Relaxed structures from a DFT study of C on F's site in MgF2 (P42/mnm)

They can include metastable forms and reference structures, such as a clean host or a free molecule. Learned potentials proposed many of the starting structures, and made any amorphous part.

A periodic cell (CF51Mg26, charge +5), relaxed in HSE06:
78
Lattice="9.2388 0 -3.0447 0 4.6194 -9.1341 4.6194 9.2388 0" pbc="T T T"
Mg 13.806 13.778 -12.159
Mg 7.192 7.042 -10.759
F 8.906 5.944 -10.746
Mg 11.714 11.46 -10.655
F 9.941 8.497 -10.642
F 10.204 12.888 -10.609
F 8.442 10.513 -10.407
Mg 10.731 6.898 -10.23
F 3.267 7.52 -9.483
C 3.358 6.204 -9.415
F 7.776 7.762 -9.064
Mg 4.772 9.266 -9.129
F 6.016 10.675 -9.122
F 10.644 10.671 -9.092
Mg 9.355 12.101 -9.114
F 12.5 12.391 -9.086
Mg 9.145 9.212 -9.027
F 7.603 12.622 -9.019
Mg 9.348 4.388 -8.892
F 2.233 5.815 -8.77
F 4.385 5.857 -8.701
F 8.202 5.474 -7.667
F 5.473 8.177 -7.675
F 10.143 8.245 -7.657
F 3.701 9.974 -7.673
F 12.893 10.006 -7.666
F 5.511 3.596 -7.551
F 8.432 10.354 -7.644
F 0.813 3.723 -7.535
Mg 11.68 11.466 -7.509
Mg 6.793 11.551 -7.52
Mg 6.978 6.985 -7.442
F 3.071 7.623 -6.266
F 7.839 3.187 -6.056
F 3.141 3.262 -6.072
F 5.994 5.987 -6.09
Mg 4.551 9.09 -6.109
Mg 9.346 9.215 -6.07
F 5.98 10.549 -6.083
F 10.745 10.549 -6.056
Mg 4.709 4.469 -5.967
Mg 8.883 4.746 -5.994
F 10.694 5.926 -5.993
F 7.835 7.934 -6.044
F 1.445 5.77 -5.731
Mg 2.403 2.067 -4.555
F 5.686 3.625 -4.579
F 5.41 8.254 -4.572
F 10.228 8.267 -4.582
F 8.423 0.961 -4.451
Mg 7.004 2.233 -4.54
F 9.982 3.881 -4.487
F 8.273 5.757 -4.511
Mg 2.485 6.923 -4.474
Mg 11.618 6.969 -4.515
Mg 6.883 7.075 -4.483
F 8.503 10.09 -4.541
F 3.811 5.441 -4.436
F 1.007 3.723 -4.194
F 3.542 3.101 -3.214
F 1.409 1.377 -3.123
F 7.794 3.449 -3.077
Mg 4.956 4.506 -3.057
Mg 9.419 9.139 -3.08
Mg 9.143 4.889 -3.007
F 10.697 6.049 -3.015
F 3.288 7.812 -2.958
F 12.508 7.793 -2.994
Mg 4.652 9.32 -3.028
F 6.201 1.314 -2.866
F 6.107 6.025 -2.949
F 7.844 7.966 -2.934
Mg 2.18 4.137 -2.573
F 3.591 5.22 -1.57
Mg 6.824 7.061 -1.494
F 5.507 8.411 -1.468
F 3.39 1.054 -1.446
F 5.622 3.597 -1.415

A periodic cell (CF51Mg26, charge +4, net moment 1 μB), relaxed in HSE06:
78
Lattice="9.2388 0 -3.0447 0 4.6194 -9.1341 4.6194 9.2388 0" pbc="T T T"
F 9.053 6.062 -10.91
Mg 6.67 7.157 -10.659
Mg 11.351 11.429 -10.656
F 10.164 12.969 -10.661
F 10.211 7.875 -10.601
F 8.307 10.013 -10.643
C 10.219 6.572 -10.549
F 10.55 6.127 -9.371
Mg 4.609 4.482 -9.163
F 7.906 7.718 -9.216
Mg 4.518 9.491 -9.182
F 7.913 12.311 -9.164
F 12.33 12.305 -9.177
F 3.354 7.804 -9.101
F 10.511 10.563 -9.108
F 5.904 10.845 -9.146
Mg 9.373 3.823 -8.955
F 5.824 6.201 -9.021
Mg 9.064 9.319 -8.992
F 8.464 5.27 -7.845
F 0.896 3.846 -7.68
Mg 7.234 6.742 -7.664
F 10.158 8.326 -7.675
F 5.573 3.714 -7.62
F 3.617 5.311 -7.641
Mg 4.311 7.034 -7.599
F 5.532 8.511 -7.64
F 3.589 10.137 -7.6
F 12.901 10.16 -7.562
Mg 11.459 11.481 -7.565
Mg 6.956 11.586 -7.631
F 8.172 10.072 -7.491
F 5.807 6.19 -6.345
F 10.611 6.108 -6.178
F 7.909 7.736 -6.173
F 3.245 3.152 -6.091
F 7.903 3.158 -6.113
Mg 4.642 4.484 -6.074
Mg 9.305 4.591 -6.097
F 3.399 7.834 -6.09
Mg 9.265 9.187 -6.05
Mg 4.602 9.447 -6.054
F 5.761 11.042 -6.077
F 10.61 10.626 -6.029
F 8.197 5.523 -4.763
F 3.682 5.56 -4.668
Mg 6.966 2.286 -4.551
F 5.61 3.765 -4.563
Mg 11.427 6.905 -4.583
Mg 6.903 7.047 -4.625
F 5.617 8.523 -4.628
F 8.297 10.051 -4.564
Mg 2.461 2.274 -4.511
F 10.153 3.7 -4.465
Mg 2.481 7.11 -4.484
F 10.164 8.349 -4.537
F 8.45 0.91 -4.423
F 1.185 3.741 -4.384
Mg 9.007 4.745 -3.212
F 3.421 3.207 -3.067
Mg 4.617 4.749 -3.112
F 10.503 5.943 -3.057
F 6.006 6.117 -3.129
F 7.933 7.75 -3.077
F 1.472 1.501 -2.974
F 7.791 3.255 -3.002
F 12.35 7.703 -2.996
Mg 9.231 9.239 -3.024
Mg 4.703 9.356 -3.043
F 6.058 1.399 -2.949
F 3.303 7.914 -2.937
Mg 2.476 2.479 -1.577
F 3.584 5.56 -1.599
Mg 6.975 6.908 -1.587
F 5.699 8.408 -1.596
F 5.497 3.975 -1.494
F 3.657 0.895 -1.449
Mg 4.553 8.823 -0.183

A periodic cell (CF51Mg26, charge +3), relaxed in HSE06:
78
Lattice="9.2388 0 -3.0447 0 4.6194 -9.1341 4.6194 9.2388 0" pbc="T T T"
C 10.34 6.585 -10.888
F 10.159 7.861 -10.764
Mg 6.83 6.977 -10.666
F 8.368 10.062 -10.671
Mg 11.458 11.451 -10.668
F 10.188 12.957 -10.676
F 8.273 5.516 -10.592
F 10.573 6.189 -9.671
Mg 4.638 4.461 -9.164
F 7.897 7.818 -9.194
Mg 4.608 9.427 -9.205
Mg 9.108 4.37 -9.139
F 3.364 7.786 -9.095
F 10.599 10.545 -9.135
F 6.024 10.71 -9.14
F 7.926 12.315 -9.139
F 12.393 12.303 -9.147
F 5.824 6.177 -8.981
Mg 9.104 9.355 -9.01
F 8.384 5.488 -7.712
F 10.165 8.308 -7.673
F 5.598 3.692 -7.619
F 0.907 3.759 -7.625
F 3.644 5.281 -7.635
Mg 4.31 6.998 -7.598
Mg 7.152 6.953 -7.628
F 5.574 8.428 -7.629
F 3.673 10.107 -7.615
Mg 11.527 11.485 -7.567
Mg 6.933 11.581 -7.596
F 8.26 10.115 -7.5
F 12.921 10.13 -7.528
F 5.8 6.192 -6.304
F 10.666 6.067 -6.171
F 3.263 3.161 -6.078
F 7.89 3.2 -6.104
Mg 4.657 4.469 -6.071
Mg 9.31 4.593 -6.148
F 3.389 7.822 -6.107
F 7.872 7.823 -6.091
F 5.971 10.756 -6.082
Mg 9.265 9.232 -6.029
Mg 4.622 9.423 -6.012
F 10.635 10.635 -6.042
F 8.235 5.544 -4.746
F 3.699 5.559 -4.66
Mg 2.351 2.308 -4.561
Mg 6.961 2.312 -4.555
F 0.984 3.762 -4.636
F 5.624 3.781 -4.557
Mg 11.495 6.911 -4.572
Mg 6.901 7.018 -4.581
F 5.563 8.432 -4.554
F 8.408 0.963 -4.464
F 10.176 3.723 -4.518
Mg 2.49 7.101 -4.477
F 10.155 8.321 -4.539
F 8.305 10.116 -4.54
Mg 9.055 4.741 -3.218
F 3.297 3.266 -3.098
Mg 4.64 4.691 -3.089
F 10.576 5.935 -3.054
F 6.016 6.09 -3.071
F 5.996 1.427 -3.024
F 1.441 1.5 -2.983
F 7.859 3.224 -3.014
F 12.418 7.735 -3.018
F 7.884 7.797 -3.04
Mg 13.727 9.121 -3.023
Mg 9.226 9.25 -3.036
Mg 4.701 9.319 -2.971
F 3.299 7.901 -2.936
Mg 2.462 2.444 -1.578
F 3.655 5.538 -1.579
F 5.526 3.801 -1.517
Mg 6.942 6.95 -1.536
F 3.672 0.89 -1.446
F 5.622 8.447 -1.425

A periodic cell (CF51Mg26, charge +2, net moment 1 μB), relaxed in HSE06:
78
Lattice="9.2388 0 -3.0447 0 4.6194 -9.1341 4.6194 9.2388 0" pbc="T T T"
Mg 13.721 13.746 -12.137
C 10.613 6.758 -10.725
Mg 6.873 6.941 -10.664
F 8.37 10.101 -10.661
Mg 11.498 11.443 -10.659
F 10.175 12.909 -10.704
F 8.207 5.44 -10.643
F 10.04 8.078 -10.607
F 10.397 6.258 -9.401
F 3.323 7.957 -9.357
Mg 4.718 4.5 -9.169
Mg 9.119 4.497 -9.153
Mg 4.673 9.416 -9.247
F 12.45 12.32 -9.157
F 7.924 12.41 -9.153
F 5.963 6.042 -9.12
F 7.791 7.849 -9.125
F 10.639 10.527 -9.134
F 6.073 10.697 -9.12
Mg 9.141 9.275 -9.041
F 8.342 5.495 -7.658
Mg 3.59 7.183 -7.678
F 5.617 3.643 -7.628
F 0.946 3.798 -7.623
F 3.83 5.364 -7.626
Mg 6.977 6.889 -7.617
F 5.328 8.184 -7.636
F 10.134 8.307 -7.607
F 3.71 10.064 -7.625
F 8.318 10.167 -7.551
Mg 11.559 11.467 -7.584
Mg 6.985 11.625 -7.617
F 12.997 10.164 -7.539
F 3.279 3.219 -6.096
F 7.871 3.194 -6.094
Mg 4.729 4.521 -6.082
Mg 9.263 4.591 -6.126
F 5.994 6.049 -6.12
F 10.661 6.014 -6.133
F 7.808 7.862 -6.132
Mg 9.242 9.232 -6.054
F 6.029 10.708 -6.139
F 3.3 7.915 -5.966
Mg 4.674 9.37 -6.008
F 10.666 10.601 -6.05
F 3.707 5.564 -4.66
Mg 2.347 2.332 -4.612
Mg 6.96 2.295 -4.557
F 5.608 3.735 -4.55
F 0.95 3.756 -4.64
F 8.324 5.541 -4.646
Mg 11.502 6.904 -4.566
Mg 6.94 6.968 -4.588
F 10.131 8.298 -4.552
F 8.319 10.143 -4.557
F 8.428 0.953 -4.477
F 10.145 3.656 -4.547
Mg 2.39 7.026 -4.479
F 5.579 8.393 -4.548
F 3.276 3.287 -3.146
Mg 4.658 4.688 -3.105
Mg 9.141 4.651 -3.133
F 6.042 6.081 -3.054
F 5.997 1.408 -3.045
F 1.447 1.458 -3.047
F 7.859 3.195 -3.022
F 10.637 5.901 -3.049
F 12.44 7.716 -3.025
F 7.867 7.835 -3.049
F 3.253 7.893 -2.965
Mg 9.23 9.248 -3.044
Mg 4.69 9.269 -2.985
Mg 2.426 2.423 -1.668
F 5.568 3.794 -1.557
F 3.734 5.602 -1.608
F 3.674 0.91 -1.455
Mg 6.977 6.957 -1.536
F 5.615 8.433 -1.419

A periodic cell (CF51Mg26, charge +1, net moment 2 μB), relaxed in HSE06:
78
Lattice="9.2388 0 -3.0447 0 4.6194 -9.1341 4.6194 9.2388 0" pbc="T T T"
F 10.038 7.709 -11.161
Mg 6.887 6.935 -10.665
F 8.397 10.065 -10.656
F 10.158 12.917 -10.671
F 8.224 5.474 -10.628
Mg 11.539 11.504 -10.641
Mg 9.254 4.639 -9.151
F 7.866 7.847 -9.162
Mg 4.695 4.563 -9.148
F 6.003 6.04 -9.129
F 10.719 6.061 -9.15
F 3.295 7.822 -9.085
Mg 4.659 9.272 -9.126
F 10.641 10.544 -9.149
F 6.062 10.65 -9.125
F 7.899 12.413 -9.135
F 12.474 12.42 -9.143
Mg 9.117 9.33 -8.996
C 1.032 6.515 -8.901
F 8.335 5.545 -7.654
F 5.583 3.656 -7.619
F 0.916 3.763 -7.648
F 3.812 5.415 -7.61
Mg 6.936 6.93 -7.617
Mg 11.557 6.951 -7.566
F 5.531 8.333 -7.591
F 10.119 8.339 -7.619
F 3.719 10.131 -7.603
F 12.98 10.157 -7.584
Mg 11.584 11.515 -7.609
Mg 6.929 11.609 -7.594
Mg 2.698 6.878 -7.468
F 8.291 10.185 -7.515
Mg 9.225 4.627 -6.154
F 3.236 3.24 -6.076
F 7.846 3.208 -6.082
Mg 4.698 4.556 -6.066
F 6.016 6.028 -6.101
F 10.627 6.031 -6.104
F 7.827 7.856 -6.103
Mg 4.674 9.299 -6.061
F 10.633 10.621 -6.096
F 6.018 10.698 -6.089
F 3.247 7.925 -6.012
Mg 9.24 9.228 -6.038
F 8.293 5.569 -4.657
Mg 2.32 2.327 -4.566
Mg 6.904 2.283 -4.578
F 0.924 3.732 -4.597
F 10.173 3.8 -4.63
F 3.749 5.563 -4.589
Mg 11.515 6.883 -4.56
Mg 6.909 6.963 -4.581
F 12.892 10.104 -4.561
F 5.547 3.705 -4.544
F 10.134 8.3 -4.538
F 5.554 8.367 -4.541
F 8.317 10.143 -4.539
Mg 9.123 4.68 -3.182
F 3.259 3.254 -3.079
F 7.773 3.251 -3.08
F 1.413 1.442 -3.013
F 5.991 1.394 -3.038
Mg 4.641 4.657 -3.049
F 10.62 5.928 -3.01
F 6.049 6.036 -3.028
F 3.234 7.83 -3.005
F 7.856 7.813 -3.031
F 12.417 7.753 -3.039
Mg 9.221 9.237 -3.026
Mg 13.71 9.163 -3.033
Mg 4.638 9.253 -3.016
Mg 2.385 2.41 -1.574
F 3.678 0.899 -1.47
F 5.532 3.735 -1.515
F 3.707 5.517 -1.512
Mg 6.946 6.944 -1.514
F 5.563 8.391 -1.457

A periodic cell (CF51Mg26, net moment 3 μB), relaxed in HSE06:
78
Lattice="9.2388 0 -3.0447 0 4.6194 -9.1341 4.6194 9.2388 0" pbc="T T T"
F 8.252 5.461 -10.653
Mg 6.92 6.921 -10.659
F 8.327 10.138 -10.658
F 10.189 8.37 -10.625
Mg 11.498 11.505 -10.627
F 10.133 12.942 -10.646
Mg 4.608 4.649 -9.133
Mg 9.241 4.626 -9.148
C 1.35 5.978 -9.138
F 6.008 6.04 -9.13
F 10.654 6.035 -9.125
F 7.845 7.828 -9.144
F 3.261 7.875 -9.136
Mg 9.227 9.236 -9.125
Mg 4.646 9.265 -9.132
F 6.037 10.644 -9.139
F 10.622 10.632 -9.098
F 12.45 12.445 -9.134
F 7.838 12.48 -9.139
F 5.533 3.722 -7.617
F 8.321 5.525 -7.623
F 3.758 5.579 -7.583
Mg 6.93 6.933 -7.613
Mg 11.552 6.933 -7.597
F 5.54 8.345 -7.602
F 10.146 8.328 -7.607
F 3.704 10.14 -7.599
F 8.32 10.151 -7.612
F 12.965 10.167 -7.596
Mg 6.938 11.565 -7.623
Mg 11.552 11.558 -7.605
F 5.466 12.88 -7.609
Mg 2.405 7.026 -7.534
F 3.223 3.243 -6.108
F 7.849 3.21 -6.08
Mg 4.64 4.628 -6.087
Mg 9.228 4.617 -6.105
F 6.039 6.027 -6.083
F 10.623 6.01 -6.112
F 7.85 7.841 -6.095
Mg 9.241 9.245 -6.093
Mg 4.649 9.269 -6.071
F 6.043 10.645 -6.1
F 10.625 10.652 -6.095
F 3.258 7.882 -6.02
Mg 2.317 2.319 -4.592
Mg 6.929 2.301 -4.569
F 0.909 3.712 -4.584
F 5.557 3.724 -4.574
F 10.19 3.751 -4.603
F 8.329 5.518 -4.568
F 3.732 5.551 -4.572
Mg 6.949 6.938 -4.568
Mg 11.505 6.881 -4.583
F 5.555 8.347 -4.555
F 10.139 8.316 -4.575
F 12.876 10.079 -4.575
F 8.336 10.156 -4.574
F 1.422 1.422 -3.059
F 6.017 1.4 -3.054
F 3.263 3.262 -3.121
Mg 4.655 4.651 -3.059
F 6.046 6.027 -3.051
Mg 9.249 9.237 -3.052
F 7.849 3.198 -3.045
Mg 9.244 4.583 -3.047
F 10.606 5.992 -3.041
F 12.365 7.742 -3.04
F 3.212 7.828 -3.034
F 7.843 7.854 -3.04
Mg 13.697 9.077 -3.047
Mg 4.632 9.246 -3.034
F 3.758 0.957 -1.552
Mg 2.408 2.407 -1.606
F 5.54 3.722 -1.531
F 3.709 5.521 -1.533
Mg 6.945 6.935 -1.526
F 5.471 8.257 -1.527

A periodic cell (CF51Mg26, charge -1, net moment 2 μB), relaxed in HSE06:
78
Lattice="9.2388 0 -3.0447 0 4.6194 -9.1341 4.6194 9.2388 0" pbc="T T T"
Mg 6.924 6.915 -10.657
F 8.333 10.147 -10.677
F 8.137 5.399 -10.587
F 10.203 8.426 -10.599
Mg 11.519 11.531 -10.63
F 10.13 12.942 -10.635
Mg 9.242 4.627 -9.166
Mg 4.57 4.674 -9.129
C 1.295 5.944 -9.139
F 10.64 6.032 -9.122
F 5.976 6.07 -9.113
F 7.851 7.834 -9.14
F 3.356 7.964 -9.136
Mg 4.686 9.307 -9.128
Mg 9.223 9.257 -9.131
F 6.085 10.636 -9.132
F 10.617 10.652 -9.103
F 12.441 12.44 -9.1
F 7.846 12.465 -9.129
Mg 2.365 6.991 -7.666
F 5.53 3.725 -7.62
F 8.316 5.528 -7.624
Mg 6.929 6.935 -7.613
F 10.145 8.347 -7.614
F 5.582 8.377 -7.587
F 3.739 10.185 -7.589
F 8.317 10.153 -7.606
F 12.95 10.152 -7.601
Mg 6.93 11.571 -7.596
Mg 11.546 11.557 -7.6
F 3.787 5.578 -7.547
F 5.407 12.772 -7.547
F 3.23 3.234 -6.082
F 7.847 3.219 -6.08
Mg 4.645 4.624 -6.08
Mg 9.234 4.633 -6.114
F 6.054 6.018 -6.077
F 10.62 6.038 -6.129
F 7.86 7.836 -6.091
F 3.246 7.863 -6.086
Mg 9.241 9.248 -6.093
Mg 4.637 9.258 -6.072
F 6.066 10.615 -6.059
F 10.59 10.681 -6.106
F 12.761 10.013 -4.652
Mg 2.319 2.32 -4.55
Mg 6.938 2.294 -4.569
F 0.913 3.719 -4.581
F 5.552 3.712 -4.57
F 10.209 3.805 -4.639
F 3.73 5.536 -4.564
F 8.34 5.524 -4.566
Mg 2.313 6.937 -4.6
Mg 6.953 6.932 -4.564
Mg 11.531 6.903 -4.601
F 5.545 8.325 -4.564
F 10.14 8.32 -4.58
F 8.343 10.152 -4.57
F 1.413 1.41 -3.065
F 6.008 1.416 -3.058
F 3.253 3.241 -3.059
Mg 9.283 4.557 -3.053
F 6.07 5.989 -3.07
F 3.202 7.821 -3.088
Mg 13.731 9.117 -3.051
F 7.847 3.205 -3.048
Mg 4.649 4.631 -3.046
F 10.621 6.009 -3.049
F 12.369 7.765 -3.048
F 7.849 7.855 -3.045
Mg 4.635 9.239 -3.022
Mg 9.262 9.237 -3.049
F 3.791 0.956 -1.576
F 5.414 8.143 -1.595
Mg 2.369 2.369 -1.476
F 5.583 3.75 -1.53
F 3.745 5.561 -1.541
Mg 6.944 6.938 -1.532

A periodic cell (CF51Mg26, charge -2, net moment 1 μB), relaxed in HSE06:
78
Lattice="9.2388 0 -3.0447 0 4.6194 -9.1341 4.6194 9.2388 0" pbc="T T T"
Mg 11.511 11.514 -10.654
Mg 6.939 6.947 -10.64
F 8.335 10.173 -10.603
F 10.148 12.967 -10.639
F 8.051 5.353 -10.501
F 10.34 8.536 -10.414
Mg 9.222 4.606 -9.168
Mg 4.591 4.654 -9.126
F 10.593 6.034 -9.119
F 5.943 6.098 -9.091
F 3.39 7.827 -9.103
F 7.874 7.834 -9.108
Mg 4.631 9.271 -9.119
Mg 9.216 9.323 -9.107
F 6.025 10.651 -9.123
F 10.587 10.752 -9.063
F 7.855 12.449 -9.11
F 12.497 12.374 -9.098
Mg 2.196 6.89 -7.743
F 5.575 3.772 -7.611
F 3.676 5.487 -7.587
F 8.274 5.499 -7.637
Mg 6.932 6.944 -7.605
F 5.612 8.399 -7.585
F 10.201 8.426 -7.606
F 3.716 10.143 -7.581
F 8.285 10.145 -7.563
F 12.925 10.083 -7.614
Mg 6.9 11.571 -7.603
Mg 11.568 11.555 -7.568
F 5.487 12.915 -7.607
F 10.546 6.197 -6.196
F 3.23 3.198 -6.092
F 7.939 3.189 -6.082
Mg 4.623 4.616 -6.087
Mg 9.264 4.694 -6.145
F 6.019 6.041 -6.084
F 3.305 7.76 -6.121
F 7.896 7.806 -6.087
Mg 4.625 9.213 -6.078
Mg 9.284 9.254 -6.074
F 6.005 10.651 -6.069
F 10.587 10.73 -6.084
F 10.524 4.062 -4.886
F 12.633 9.841 -4.764
Mg 2.32 2.312 -4.55
F 0.942 3.746 -4.611
F 5.567 3.711 -4.62
F 3.69 5.466 -4.563
F 8.36 5.46 -4.588
Mg 7.002 6.873 -4.553
Mg 11.533 6.876 -4.587
Mg 2.33 6.95 -4.635
F 5.593 8.316 -4.579
F 8.317 10.113 -4.576
Mg 7.109 2.307 -4.493
F 10.16 8.329 -4.548
C 9.938 1.96 -3.155
Mg 9.145 0.074 -3.067
F 1.379 1.402 -3.096
F 3.342 3.121 -3.079
Mg 9.477 4.135 -3.108
Mg 4.679 4.569 -3.052
F 6.024 6.022 -3.057
F 3.297 7.709 -3.108
F 6.017 1.423 -3.039
F 7.554 3.481 -2.963
F 10.64 5.959 -3.042
F 7.863 7.835 -3.048
F 12.447 7.772 -3.04
Mg 4.645 9.185 -3.039
Mg 9.25 9.257 -3.036
F 3.695 0.895 -1.532
Mg 2.263 2.36 -1.468
F 5.523 3.723 -1.466
F 3.735 5.517 -1.549
Mg 6.96 6.913 -1.525
F 5.533 8.275 -1.537

A periodic cell (CF51Mg26, charge -3), relaxed in HSE06:
78
Lattice="9.2388 0 -3.0447 0 4.6194 -9.1341 4.6194 9.2388 0" pbc="T T T"
Mg 7.409 6.941 -10.808
F 8.37 10.171 -10.596
Mg 11.531 11.537 -10.626
F 10.146 12.985 -10.637
F 7.963 5.115 -10.401
F 10.478 8.714 -10.369
Mg 4.585 9.149 -9.153
Mg 9.238 4.54 -9.131
Mg 4.582 4.703 -9.129
F 10.549 6.028 -9.077
F 5.944 6.088 -9.066
F 3.21 7.761 -9.109
F 7.967 7.82 -9.108
Mg 9.265 9.35 -9.07
F 6.015 10.619 -9.142
F 7.862 12.426 -9.116
F 10.558 10.832 -9.03
F 12.573 12.267 -9.034
Mg 1.922 6.912 -7.746
Mg 6.928 6.932 -7.65
F 5.568 3.805 -7.615
F 3.564 5.471 -7.614
F 8.281 5.476 -7.623
F 5.592 8.381 -7.6
F 10.234 8.418 -7.597
F 12.907 10.035 -7.62
F 3.71 10.115 -7.617
F 8.28 10.123 -7.558
Mg 6.893 11.538 -7.623
F 5.53 12.936 -7.619
Mg 11.555 11.56 -7.512
F 10.556 6.214 -6.193
F 3.206 3.182 -6.123
F 8.002 3.184 -6.082
Mg 4.587 4.634 -6.107
Mg 9.289 4.716 -6.134
F 6.007 6.065 -6.098
F 3.316 7.734 -6.097
F 7.901 7.815 -6.12
Mg 4.601 9.204 -6.102
Mg 9.317 9.248 -6.058
F 5.993 10.649 -6.076
F 10.592 10.688 -6.123
F 10.524 4.118 -4.843
F 12.623 9.69 -4.834
F 5.512 3.711 -4.702
Mg 2.356 2.308 -4.551
F 0.981 3.747 -4.58
F 3.669 5.432 -4.562
F 8.391 5.545 -4.621
Mg 2.359 6.92 -4.634
Mg 7.001 6.896 -4.572
Mg 11.573 6.859 -4.589
F 5.614 8.325 -4.614
F 8.335 10.106 -4.571
F 10.18 8.325 -4.532
Mg 7.605 2.278 -4.354
Mg 9.133 0.082 -3.058
F 1.339 1.385 -3.146
F 6.169 1.44 -3.052
C 9.541 2.119 -3.074
F 3.32 3.097 -3.07
F 7.39 3.764 -3.055
Mg 4.779 4.449 -3.059
F 6.008 6.063 -3.066
F 3.358 7.628 -3.122
F 7.884 7.845 -3.054
Mg 4.658 9.122 -3.077
Mg 9.404 4.308 -3.035
F 10.633 6.029 -3.032
F 12.492 7.727 -3.04
Mg 9.309 9.336 -3.018
F 3.748 5.461 -1.556
F 3.613 0.875 -1.524
Mg 6.966 6.907 -1.535
F 5.582 8.312 -1.526
Mg 1.961 2.302 -1.426
F 5.553 3.649 -1.427

A periodic cell (CF51Mg26, charge +5), relaxed in DD-RSH-CAM:
78
Lattice="9.2388 0 -3.0447 0 4.6194 -9.1341 4.6194 9.2388 0" pbc="T T T"
Mg 13.783 13.758 -12.161
F 8.911 5.954 -10.787
Mg 7.205 7.082 -10.79
Mg 11.719 11.442 -10.656
F 9.896 8.499 -10.624
F 10.191 12.844 -10.63
F 8.441 10.507 -10.398
Mg 10.691 6.913 -10.212
F 3.295 7.506 -9.487
C 3.357 6.216 -9.401
F 7.766 7.741 -9.069
Mg 4.806 9.285 -9.127
F 6.016 10.701 -9.116
F 10.637 10.686 -9.097
Mg 9.363 12.097 -9.119
F 12.502 12.373 -9.077
Mg 9.123 9.216 -9.019
F 7.612 12.588 -9.021
Mg 9.343 4.377 -8.863
F 10.632 5.796 -8.767
F 2.261 5.854 -8.754
F 4.37 5.868 -8.708
F 5.494 8.2 -7.666
F 3.731 9.984 -7.669
F 12.9 9.996 -7.665
F 8.425 10.343 -7.651
F 8.213 5.473 -7.638
F 10.118 8.271 -7.65
F 5.5 3.547 -7.542
F 0.81 3.74 -7.521
Mg 11.679 11.438 -7.508
Mg 6.799 11.565 -7.518
Mg 6.998 7 -7.418
F 3.017 7.641 -6.244
F 3.162 3.24 -6.067
F 7.813 3.176 -6.057
F 6.017 5.975 -6.095
Mg 4.569 9.107 -6.103
Mg 9.349 9.217 -6.063
F 6 10.572 -6.087
Mg 4.746 4.433 -5.952
Mg 8.854 4.731 -5.982
F 10.72 5.941 -5.992
F 7.848 7.921 -6.022
F 10.745 10.552 -6.05
Mg 2.426 2.054 -4.56
F 5.416 8.246 -4.589
F 10.236 8.277 -4.579
F 8.404 0.917 -4.47
Mg 7.009 2.222 -4.54
F 5.693 3.623 -4.548
F 9.981 3.949 -4.519
F 3.822 5.44 -4.466
F 8.258 5.741 -4.502
Mg 2.469 6.916 -4.478
Mg 11.608 6.976 -4.517
Mg 6.886 7.066 -4.481
F 8.518 10.075 -4.531
F 0.994 3.755 -4.164
F 3.512 3.142 -3.247
F 6.016 10.57 -3.196
F 7.833 3.431 -3.107
Mg 4.94 4.53 -3.063
Mg 9.425 9.119 -3.086
Mg 9.149 4.893 -3.01
F 10.704 6.045 -3.017
F 3.277 7.79 -2.968
F 12.498 7.774 -2.992
Mg 4.655 9.288 -3.041
F 6.208 1.328 -2.863
F 6.098 6.043 -2.946
F 7.845 7.947 -2.937
Mg 2.181 4.181 -2.592
F 3.592 5.206 -1.577
Mg 6.831 7.061 -1.491
F 5.501 8.404 -1.46
F 3.375 1.061 -1.411
F 5.646 3.651 -1.437

A periodic cell (CF51Mg26, charge +4, net moment 1 μB), relaxed in DD-RSH-CAM:
78
Lattice="9.2388 0 -3.0447 0 4.6194 -9.1341 4.6194 9.2388 0" pbc="T T T"
F 9.077 6.069 -10.908
Mg 6.664 7.193 -10.662
Mg 11.346 11.419 -10.653
F 10.145 12.951 -10.658
F 10.184 7.863 -10.579
F 8.329 10.019 -10.644
C 10.208 6.58 -10.538
F 10.537 6.139 -9.381
Mg 4.613 4.479 -9.163
F 7.89 7.733 -9.204
Mg 4.526 9.501 -9.187
F 7.876 12.347 -9.162
F 12.318 12.263 -9.158
F 3.396 7.798 -9.12
F 10.512 10.558 -9.107
F 5.934 10.824 -9.146
F 5.849 6.219 -9.014
Mg 9.064 9.329 -8.982
Mg 9.346 3.784 -8.946
F 8.472 5.251 -7.824
F 0.827 3.81 -7.677
Mg 7.249 6.726 -7.662
F 10.151 8.332 -7.667
F 5.552 3.683 -7.62
F 3.684 5.317 -7.642
Mg 4.331 7.04 -7.601
F 5.48 8.533 -7.636
F 3.597 10.148 -7.606
F 12.918 10.168 -7.558
Mg 11.453 11.467 -7.551
Mg 6.954 11.582 -7.634
F 8.203 10.097 -7.49
F 5.822 6.196 -6.37
F 10.636 6.092 -6.184
F 7.895 7.744 -6.176
F 3.214 3.171 -6.094
F 7.883 3.156 -6.098
Mg 4.641 4.482 -6.08
Mg 9.308 4.58 -6.09
F 3.423 7.826 -6.087
F 5.783 11.024 -6.082
Mg 9.266 9.193 -6.045
Mg 4.596 9.453 -6.048
F 10.623 10.618 -6.022
F 8.231 5.538 -4.759
F 3.705 5.572 -4.668
F 5.587 3.764 -4.57
Mg 11.419 6.898 -4.593
Mg 6.915 7.058 -4.619
F 5.607 8.517 -4.625
F 8.326 10.073 -4.561
Mg 2.464 2.277 -4.508
Mg 6.957 2.291 -4.548
F 10.163 3.712 -4.474
Mg 2.492 7.114 -4.478
F 10.144 8.338 -4.538
F 8.441 0.881 -4.43
F 1.132 3.684 -4.38
Mg 9.012 4.753 -3.219
F 3.394 3.248 -3.085
Mg 4.622 4.766 -3.118
F 10.5 5.951 -3.059
F 6.037 6.108 -3.133
F 7.91 7.779 -3.07
F 1.504 1.484 -2.965
F 7.786 3.266 -3.01
F 12.318 7.685 -3.006
Mg 9.241 9.241 -3.024
Mg 4.708 9.35 -3.047
F 6.063 1.423 -2.941
F 3.285 7.916 -2.946
Mg 2.512 2.492 -1.6
F 3.606 5.584 -1.592
Mg 6.976 6.914 -1.589
F 5.653 8.367 -1.601
F 3.699 0.909 -1.457
F 5.478 3.982 -1.51
Mg 4.52 8.787 -0.198
